Relaxed structures: La2PdAu3Ge4

In La2PdAu3Ge4, one Ge atom in 16 (site 2 of 3) was replaced by Al, Ga or In. All runs used one cell of 40 atoms, in which the atoms and the lattice relaxed.

La2PdAu3Ge4 (P-4m2), relaxed in r2SCAN:
{"group": "P-4m2", "cell": {"a": 4.459, "c": 10.409}, "sites": [["Au", "1b", 0.5, 0.5, 0], ["Au", "2g", 0, 0.5, 0.6305], ["Ge", "1c", 0.5, 0.5, 0.5], ["Ge", "1d", 0, 0, 0.5], ["Ge", "2g", 0, 0.5, 0.8735], ["La", "2g", 0, 0.5, 0.2445], ["Pd", "1a", 0, 0, 0]]}

La2PdAu3Ge4 (P-4m2), relaxed in PBEsol:
{"group": "P-4m2", "cell": {"a": 4.414, "c": 10.351}, "sites": [["Au", "1b", 0.5, 0.5, 0], ["Au", "2g", 0, 0.5, 0.6314], ["Ge", "1c", 0.5, 0.5, 0.5], ["Ge", "1d", 0, 0, 0.5], ["Ge", "2g", 0, 0.5, 0.8734], ["La", "2g", 0, 0.5, 0.2447], ["Pd", "1a", 0, 0, 0]]}

La2PdAu3Ge4 (P-4m2), relaxed in HSE06:
{"group": "P-4m2", "cell": {"a": 4.442, "c": 10.46}, "sites": [["Au", "1b", 0.5, 0.5, 0], ["Au", "2g", 0, 0.5, 0.632], ["Ge", "1c", 0.5, 0.5, 0.5], ["Ge", "1d", 0, 0, 0.5], ["Ge", "2g", 0, 0.5, 0.8739], ["La", "2g", 0, 0.5, 0.2438], ["Pd", "1a", 0, 0, 0]]}

Al substituting for Ge (site 2 of 3) in La2PdAu3Ge4 (P-4m2), 1 in 16, relaxed in r2SCAN:
{"group": "I-4m2", "cell": {"a": 8.88, "c": 20.948}, "sites": [["Al", "2a", 0, 0, 0], ["Au", "8h", 0.2491, 0.2509, 0.75], ["Au", "8i", 0, 0.2419, 0.0665], ["Au", "8i", 0, 0.2527, 0.5642], ["Ge", "2b", 0, 0, 0.5], ["Ge", "4f", 0, 0.5, 0.0032], ["Ge", "8g", 0.246, 0.246, 0], ["Ge", "8i", 0, 0.2496, 0.6855], ["Ge", "8i", 0, 0.2501, 0.1872], ["La", "8i", 0, 0.249, 0.3731], ["La", "8i", 0, 0.2532, 0.8706], ["Pd", "2c", 0, 0.5, 0.25], ["Pd", "2d", 0, 0.5, 0.75], ["Pd", "4e", 0, 0, 0.2516]]}

Al substituting for Ge (site 2 of 3) in La2PdAu3Ge4 (P-4m2), 1 in 16, relaxed in PBEsol:
{"group": "I-4m2", "cell": {"a": 8.794, "c": 20.819}, "sites": [["Al", "2a", 0, 0, 0], ["Au", "8h", 0.2492, 0.2508, 0.75], ["Au", "8i", 0, 0.2434, 0.0668], ["Au", "8i", 0, 0.2523, 0.5648], ["Ge", "2b", 0, 0, 0.5], ["Ge", "4f", 0, 0.5, 0.0028], ["Ge", "8g", 0.2467, 0.2467, 0], ["Ge", "8i", 0, 0.2497, 0.6856], ["Ge", "8i", 0, 0.2499, 0.1871], ["La", "8i", 0, 0.2491, 0.3729], ["La", "8i", 0, 0.2528, 0.871], ["Pd", "2c", 0, 0.5, 0.25], ["Pd", "2d", 0, 0.5, 0.75], ["Pd", "4e", 0, 0, 0.2512]]}

Al substituting for Ge (site 2 of 3) in La2PdAu3Ge4 (P-4m2), 1 in 16, relaxed in HSE06:
{"group": "I-4m2", "cell": {"a": 8.853, "c": 21.016}, "sites": [["Al", "2a", 0, 0, 0], ["Au", "8h", 0.2492, 0.2508, 0.75], ["Au", "8i", 0, 0.2429, 0.067], ["Au", "8i", 0, 0.2524, 0.5649], ["Ge", "2b", 0, 0, 0.5], ["Ge", "4f", 0, 0.5, 0.0028], ["Ge", "8g", 0.2463, 0.2463, 0], ["Ge", "8i", 0, 0.2495, 0.6859], ["Ge", "8i", 0, 0.2501, 0.1874], ["La", "8i", 0, 0.2491, 0.3727], ["La", "8i", 0, 0.2531, 0.8704], ["Pd", "2c", 0, 0.5, 0.25], ["Pd", "2d", 0, 0.5, 0.75], ["Pd", "4e", 0, 0, 0.2515]]}

Ga substituting for Ge (site 2 of 3) in La2PdAu3Ge4 (P-4m2), 1 in 16, relaxed in r2SCAN:
{"group": "I-4m2", "cell": {"a": 8.888, "c": 20.922}, "sites": [["Au", "8h", 0.2489, 0.2511, 0.75], ["Au", "8i", 0, 0.2467, 0.0666], ["Au", "8i", 0, 0.2513, 0.5644], ["Ga", "2a", 0, 0, 0], ["Ge", "2b", 0, 0, 0.5], ["Ge", "4f", 0, 0.5, 0.0018], ["Ge", "8g", 0.2471, 0.2471, 0], ["Ge", "8i", 0, 0.2499, 0.1873], ["Ge", "8i", 0, 0.25, 0.6858], ["La", "8i", 0, 0.2492, 0.3725], ["La", "8i", 0, 0.2513, 0.8715], ["Pd", "2c", 0, 0.5, 0.25], ["Pd", "2d", 0, 0.5, 0.75], ["Pd", "4e", 0, 0, 0.2512]]}

Ga substituting for Ge (site 2 of 3) in La2PdAu3Ge4 (P-4m2), 1 in 16, relaxed in PBEsol:
{"group": "I-4m2", "cell": {"a": 8.799, "c": 20.801}, "sites": [["Au", "8h", 0.249, 0.251, 0.75], ["Au", "8i", 0, 0.2474, 0.0669], ["Au", "8i", 0, 0.2511, 0.5651], ["Ga", "2a", 0, 0, 0], ["Ge", "2b", 0, 0, 0.5], ["Ge", "4f", 0, 0.5, 0.0015], ["Ge", "8g", 0.2475, 0.2475, 0], ["Ge", "8i", 0, 0.2498, 0.1872], ["Ge", "8i", 0, 0.2502, 0.6858], ["La", "8i", 0, 0.2493, 0.3724], ["La", "8i", 0, 0.251, 0.8718], ["Pd", "2c", 0, 0.5, 0.25], ["Pd", "2d", 0, 0.5, 0.75], ["Pd", "4e", 0, 0, 0.251]]}

Ga substituting for Ge (site 2 of 3) in La2PdAu3Ge4 (P-4m2), 1 in 16, relaxed in HSE06:
{"group": "I-4m2", "cell": {"a": 8.858, "c": 21.007}, "sites": [["Au", "8h", 0.249, 0.251, 0.75], ["Au", "8i", 0, 0.2475, 0.0673], ["Au", "8i", 0, 0.2511, 0.5652], ["Ga", "2a", 0, 0, 0], ["Ge", "2b", 0, 0, 0.5], ["Ge", "4f", 0, 0.5, 0.0015], ["Ge", "8g", 0.2472, 0.2472, 0], ["Ge", "8i", 0, 0.2498, 0.1875], ["Ge", "8i", 0, 0.2499, 0.686], ["La", "8i", 0, 0.2492, 0.3721], ["La", "8i", 0, 0.2515, 0.8711], ["Pd", "2c", 0, 0.5, 0.25], ["Pd", "2d", 0, 0.5, 0.75], ["Pd", "4e", 0, 0, 0.2511]]}

In substituting for Ge (site 2 of 3) in La2PdAu3Ge4 (P-4m2), 1 in 16, relaxed in r2SCAN:
{"group": "I-4m2", "cell": {"a": 8.885, "c": 21.139}, "sites": [["Au", "8h", 0.2487, 0.2513, 0.75], ["Au", "8i", 0, 0.2498, 0.5655], ["Au", "8i", 0, 0.259, 0.0695], ["Ge", "2b", 0, 0, 0.5], ["Ge", "4f", 0, 0.5, 0.5005], ["Ge", "8g", 0.2476, 0.2476, 0], ["Ge", "8i", 0, 0.2496, 0.1882], ["Ge", "8i", 0, 0.2499, 0.6859], ["In", "2a", 0, 0, 0], ["La", "8i", 0, 0.2478, 0.3711], ["La", "8i", 0, 0.2531, 0.8696], ["Pd", "2c", 0, 0.5, 0.25], ["Pd", "2d", 0, 0.5, 0.75], ["Pd", "4e", 0, 0, 0.251]]}

In substituting for Ge (site 2 of 3) in La2PdAu3Ge4 (P-4m2), 1 in 16, relaxed in PBEsol:
{"group": "I-4m2", "cell": {"a": 8.79, "c": 21.043}, "sites": [["Au", "8h", 0.2487, 0.2513, 0.75], ["Au", "8i", 0, 0.2495, 0.5662], ["Au", "8i", 0, 0.2596, 0.0698], ["Ge", "2b", 0, 0, 0.5], ["Ge", "4f", 0, 0.5, 0.501], ["Ge", "8g", 0.248, 0.248, 0], ["Ge", "8i", 0, 0.2495, 0.188], ["Ge", "8i", 0, 0.2501, 0.6859], ["In", "2a", 0, 0, 0], ["La", "8i", 0, 0.2478, 0.371], ["La", "8i", 0, 0.2526, 0.8698], ["Pd", "2c", 0, 0.5, 0.25], ["Pd", "2d", 0, 0.5, 0.75], ["Pd", "4e", 0, 0, 0.2508]]}

In substituting for Ge (site 2 of 3) in La2PdAu3Ge4 (P-4m2), 1 in 16, relaxed in HSE06:
{"group": "I-4m2", "cell": {"a": 8.865, "c": 21.181}, "sites": [["Au", "8h", 0.2489, 0.2511, 0.75], ["Au", "8i", 0, 0.2499, 0.5661], ["Au", "8i", 0, 0.2592, 0.0699], ["Ge", "2b", 0, 0, 0.5], ["Ge", "4f", 0, 0.5, 0.5006], ["Ge", "8g", 0.2478, 0.2478, 0], ["Ge", "8i", 0, 0.2496, 0.1884], ["Ge", "8i", 0, 0.2498, 0.6863], ["In", "2a", 0, 0, 0], ["La", "8i", 0, 0.2476, 0.3709], ["La", "8i", 0, 0.2533, 0.8692], ["Pd", "2c", 0, 0.5, 0.25], ["Pd", "2d", 0, 0.5, 0.75], ["Pd", "4e", 0, 0, 0.2508]]}
